ReSeO6 (P6/mmm)

ReSeO6 was derived from WMoO6 (P6/mmm; itself made from WO3 by substitution) by replacing Mo by Se, then replacing W by Re.

Structure relaxed by LDA in the program VASP. Relaxed separately: the machine-learned potential PET-OMAD-S.

Computing times, on virtual CPUs of a shared server
Method | k-points | One run
LDA (VASP) | 5×5×4 | 5.3 min on 2 CPUs
TPSS (VASP) | 5×5×4 | 4.5 min on 8 CPUs
PET-OMAD-S | n/a | under 1 s on 1 CPU
One run is the wall time to compute the 24-atom cell from scratch, at fixed geometry with those k-points, plus any analysis of its bands, orbitals and charges, which differs between methods.

A machine-learned potential finds that this structure, once disturbed, distorts and gains at least 198 meV per atom. The density of states is a broadened average over interpolated bands, and can be 20% or more from the value at the Fermi level itself. The orbitals' densities at the program's own Fermi level add up to more than the LDA density of states. Two such values in three are over 10% too low, and some by half.

Property | LDA | PET-OMAD-S
Formation energy (eV/atom) | −1.165 | n/a
Volume per atom (Å³) | 13.97 | 14.17
Density of states within 0.4 eV of E_F (states/eV per atom) | 0.20 | n/a

It has no band gap in LDA, and the states at the Fermi level are mainly Re d and O p.

At 0 K, PET-OMAD-S finds it unstable, with imaginary vibration at the zone centre (down to 275i cm⁻¹).

data_ReSeO6
_symmetry_space_group_name_H-M 'P6/mmm'
_symmetry_Int_Tables_number 191
_cell_length_a 7.184
_cell_length_b 7.184
_cell_length_c 7.503
_cell_angle_alpha 90
_cell_angle_beta 90
_cell_angle_gamma 120
loop_
_atom_site_label
_atom_site_fract_x
_atom_site_fract_y
_atom_site_fract_z
O1 0.2113 0.4225 0
O2 0 0.5 0.2431
O3 0.2028 0.4057 0.5
Se1 0 0.5 0.5
Re1 0 0.5 0